Relaxed structures: Ti3V

Films of Ti3V were cut with (001), (010) or (110) faces. Each has the bulk's composition, and bare surfaces. The in-plane lattice was held at the bulk's, and all atoms relaxed.

Ti3V (Cmcm), relaxed in r2SCAN:
{"group": "Cmcm", "cell": {"a": 7.137, "b": 8.504, "c": 4.281}, "sites": [["Ti", "4c", 0, 0.1171, 0.75], ["Ti", "8g", 0.2152, 0.3851, 0.75], ["V", "4c", 0, 0.3302, 0.25]]}

The (001) surface of Ti3V (Cmcm), 8.5 Å film, relaxed in r2SCAN:
16
Lattice="5.5509 0.0211 0 -0.9841 5.463 0 0 0 19.3676" pbc="T T F"
Ti 4.708 0.723 6.628
Ti 1.946 0.925 6.553
Ti 4.01 3.402 6.553
V 1.225 3.623 6.668
V 3.29 1.904 8.456
Ti -0.222 4.828 8.487
Ti 0.496 2.16 8.574
Ti 2.533 4.605 8.574
Ti 2.034 0.879 10.794
Ti 4.071 3.324 10.794
Ti 4.788 0.656 10.881
V 1.277 3.58 10.911
V 3.342 1.861 12.7
Ti -0.141 4.761 12.739
Ti 0.557 2.082 12.815
Ti 2.62 4.559 12.815

The (001) surface of Ti3V (Cmcm), 8.5 Å film, relaxed in PBEsol:
16
Lattice="5.4858 -0.0006 0 -0.9937 5.3951 0 0 0 19.3676" pbc="T T F"
Ti 4.643 0.701 6.645
Ti 1.912 0.907 6.563
Ti 3.946 3.35 6.563
V 1.204 3.565 6.712
V 3.226 1.882 8.454
Ti -0.233 4.762 8.502
Ti 0.473 2.115 8.593
Ti 2.498 4.546 8.593
Ti 1.995 0.848 10.774
Ti 4.019 3.279 10.774
Ti 4.725 0.633 10.866
V 1.267 3.513 10.914
V 3.288 1.83 12.655
Ti -0.151 4.693 12.723
Ti 0.546 2.044 12.805
Ti 2.58 4.488 12.805

The (010) surface of Ti3V (Cmcm), 8.4 Å film, relaxed in r2SCAN:
16
Lattice="4.281 0 0 0 7.1366 0 0 0 19.4924" pbc="T T F"
Ti 3.211 2.116 6.485
Ti 3.211 5.02 6.485
Ti 1.07 0 6.587
V 1.07 3.568 7.107
V 3.211 0 8.25
Ti 1.07 1.521 8.733
Ti 3.211 3.568 8.712
Ti 1.07 5.615 8.733
Ti 3.211 1.521 10.759
Ti 1.07 3.568 10.78
Ti 3.211 5.615 10.759
V 1.07 0 11.242
V 3.211 3.568 12.386
Ti 3.211 0 12.906
Ti 1.07 2.116 13.007
Ti 1.07 5.02 13.007

The (010) surface of Ti3V (Cmcm), 8.4 Å film, relaxed in PBEsol:
16
Lattice="4.2455 0 0 0 7.0199 0 0 0 19.4924" pbc="T T F"
Ti 1.061 0 6.613
Ti 3.184 2.01 6.579
Ti 3.184 5.01 6.579
V 1.061 3.51 7.073
V 3.184 0 8.277
Ti 1.061 1.529 8.748
Ti 3.184 3.51 8.747
Ti 1.061 5.491 8.748
Ti 3.184 1.529 10.744
Ti 1.061 3.51 10.745
Ti 3.184 5.491 10.744
V 1.061 0 11.215
V 3.184 3.51 12.419
Ti 3.184 0 12.88
Ti 1.061 2.01 12.913
Ti 1.061 5.01 12.913

The (110) surface of Ti3V (Cmcm), 10.8 Å film, relaxed in r2SCAN:
16
Lattice="4.281 0 0 0 5.5509 0 0 0 22.5204" pbc="T T F"
Ti 1.07 0.897 6.509
Ti 1.07 3.51 6.915
V 3.211 2.195 7.629
Ti 3.211 5.108 7.974
Ti 1.07 1.499 9.106
V 1.07 4.352 9.432
Ti 3.211 3.028 10.353
Ti 3.211 0.243 10.635
Ti 1.07 1.767 11.885
Ti 1.07 4.532 12.167
V 3.211 3.208 13.088
Ti 3.211 0.51 13.415
Ti 1.07 2.453 14.547
V 1.07 5.366 14.892
Ti 3.211 4.051 15.605
Ti 3.211 1.112 16.012

The (110) surface of Ti3V (Cmcm), 10.8 Å film, relaxed in PBEsol:
16
Lattice="4.2455 0 0 0 5.4858 0 0 0 22.5204" pbc="T T F"
Ti 1.061 0.809 6.588
Ti 1.061 3.409 6.968
V 3.184 2.108 7.713
Ti 3.184 4.991 8.001
Ti 1.061 1.435 9.154
V 1.061 4.23 9.443
Ti 3.184 2.967 10.388
Ti 3.184 0.208 10.629
Ti 1.061 1.778 11.892
Ti 1.061 4.505 12.133
V 3.184 3.242 13.077
Ti 3.184 0.551 13.366
Ti 1.061 2.481 14.519
V 1.061 5.364 14.807
Ti 3.184 4.063 15.553
Ti 3.184 1.178 15.933
